Relaxed structures: TiAgAl2

In TiAgAl2, every Al atom was replaced by Cu or Ga. Each began in the structure of TiAgAl2, and the atoms and the lattice relaxed within its symmetry.

TiAgGa2 (Fm-3m), held on the lattice of TiAgAl2, relaxed in PBE (VASP):
{"group": "Fm-3m", "cell": {"a": 6.411}, "sites": [["Ag", "4b", 0, 0, 0.5], ["Ga", "8c", 0.25, 0.25, 0.25], ["Ti", "4a", 0, 0, 0]]}
